Relaxed structures: AuCu2Sn3

One point defect at a time was put into AuCu2Sn3: Au-on-Cu antisite; Au vacancy. The perfect cell has 36 atoms. Its lattice was held, and the atoms relaxed.

AuCu2Sn3 (P63/mmc), relaxed in PBEsol (VASP):
{"group": "P6_3/mmc", "cell": {"a": 4.187, "c": 15.523}, "sites": [["Au", "2a", 0, 0, 0], ["Cu", "4e", 0, 0, 0.1708], ["Sn", "2c", "1/3", "2/3", 0.25], ["Sn", "4f", "1/3", "2/3", 0.593]]}

A neutral Au-on-Cu antisite in AuCu2Sn3 (P63/mmc), 36-atom cell, relaxed in PBEsol (VASP):
{"group": "P31m", "cell": {"a": 7.253, "c": 15.523}, "sites": [["Au", "1a", 0, 0, 0.0055], ["Au", "1a", 0, 0, 0.4978], ["Au", "1a", 0, 0, 0.8278], ["Au", "2b", "1/3", "2/3", 0.002], ["Au", "2b", "1/3", "2/3", 0.4989], ["Cu", "1a", 0, 0, 0.1727], ["Cu", "1a", 0, 0, 0.3292], ["Cu", "1a", 0, 0, 0.6646], ["Cu", "2b", "1/3", "2/3", 0.1721], ["Cu", "2b", "1/3", "2/3", 0.3293], ["Cu", "2b", "1/3", "2/3", 0.6693], ["Cu", "2b", "1/3", "2/3", 0.8294], ["Sn", "3c", 0, 0.3337, 0.5907], ["Sn", "3c", 0, 0.3338, 0.2507], ["Sn", "3c", 0, 0.3418, 0.9104], ["Sn", "3c", 0, 0.6558, 0.7469], ["Sn", "3c", 0, 0.6653, 0.0952], ["Sn", "3c", 0, 0.6658, 0.4064]]}

A neutral Au vacancy in AuCu2Sn3 (P63/mmc), 36-atom cell, relaxed in PBEsol (VASP):
{"group": "P-31m", "cell": {"a": 7.253, "c": 15.523}, "sites": [["Au", "1b", 0, 0, 0.5], ["Au", "2c", "1/3", "2/3", 0], ["Au", "2d", "1/3", "2/3", 0.5], ["Cu", "2e", 0, 0, 0.1684], ["Cu", "2e", 0, 0, 0.3283], ["Cu", "4h", "1/3", "2/3", 0.169], ["Cu", "4h", "1/3", "2/3", 0.3281], ["Sn", "6k", 0, 0.3154, 0.9135], ["Sn", "6k", 0, 0.3333, 0.5933], ["Sn", "6k", 0, 0.3354, 0.2473]]}
